Crystal record: Ba5Cr5O14 (C2/m)

The starting structure is Materials Project mp-1190531.

VASP relaxed the atoms and the lattice in PBE+U, with PBE PAW potentials (O, Cr_pv, Ba_sv_GW), a 520 eV cutoff, Gaussian smearing of 0.05 eV, U = 3.7 eV on Cr d and 5×5×2 k-points along the computed cell's own vectors. r2SCAN was run once at that geometry, with no U, from the same starting spins. Its potential for Cr has the 3p shell in the core. The spins are collinear and spin–orbit coupling is left out, so no moment has an orbital part. An atom's moment is the part within a sphere round it, so the atoms' moments needn't add up to the cell's. In a test, such moments on V to Ni lay typically 0.2 to 0.4 μB from measured ordered moments. In a test, a search of spin orders like the one below ended with antiparallel spins for three in four known antiferromagnets, and with parallel ones for seven in eight ferromagnets.

Computing times, on virtual CPUs of a shared server
Method | k-points | Work | Runs | Total CPU time
PBE+U (VASP) | 5×5×2 | 1 cell of 24 atoms, relaxed | 10 | 14 h
r2SCAN (VASP) | 5×5×2 | 1 cell of 24 atoms, fixed geometry | 1 | 1.8 h
A total includes any relaxation, mostly from another method's geometry, and further runs for band edges, spin states, other properties or references, whose cells and meshes can differ.

The relaxed crystal lies within 0.1 Å of the higher symmetry P-3m1. In a test of crystals so near a higher symmetry, about one in twenty had stopped over 1 meV per atom short of its minimum. The PBE+U formation energy is against the pure elements, each relaxed by the same method but with no U on Cr. It includes the fitted corrections of Wang et al. (2021) that the Materials Project uses: −0.687 eV for each O and −1.999 eV for each Cr. In a test on known compounds, such values lay typically 0.05 eV per atom from measured enthalpies, and over 0.18 in one case of ten. It doesn't show whether the crystal is stable against other compounds.

Net spin moment of the 24-atom cell: PBE+U gives 0.00 μB, r2SCAN gives 0.00 μB
Formation energy: PBE+U gives −2.663 eV/atom
Volume: PBE+U gives 14.71 Å³ per atom

In PBE+U the state given has antiparallel spins that cancel, and a gap at the computed k-points. Its spins started with sizes of 4 μB on Cr. The crystal was first relaxed from a start with parallel spins, and two other patterns of signs were then tried at that geometry. The lower lay 55 meV per atom of Cr below the first state, so it was relaxed in its turn and is the one given. The first had parallel spins, with a net moment of 12.00 μB for this cell. An order that wasn't tried may lie lower. The relaxation kept the symmetry of the atoms and their starting spins. Any distortions of under 0.02 Å were then averaged out.

The crystal is monoclinic, C2/m (No. 12), with a = 10.083 Å, b = 5.800 Å, c = 12.074 Å, β = 90.2°. These and the sites are of the conventional cell, and the computed one has 24 atoms.

Element | Site | Position | Spin moment in PBE+U (μB) | Spin moment in r2SCAN (μB)
O | 4i | 0.3323, 0, 0.0107 | −0.04 | −0.02
O | 4i | 0.1653, 0, 0.8083 | 0.01 | 0.01
O | 8j | 0.0836, 0.2491, 0.1901 | 0.01 | 0.02
O | 4i | 0.1534, 0, 0.3976 | 0.02 | 0.02
O | 8j | 0.0732, 0.2250, 0.6005 | 0.00 | −0.01
Cr | 4i | 0.6679, 0, 0.1314 | 1.93 | 1.73
Cr | 4i | 0.0031, 0, 0.2884 | −2.87 | −2.76
Cr | 2c | 0, 0, 1/2 | 1.96 | 1.99
Ba | 2a | 0, 0, 0 | 0.00 | 0.00
Ba | 4i | 0.3342, 0, 0.2310 | 0.00 | 0.00
Ba | 4i | 0.3322, 0, 0.5767 | 0.00 | 0.00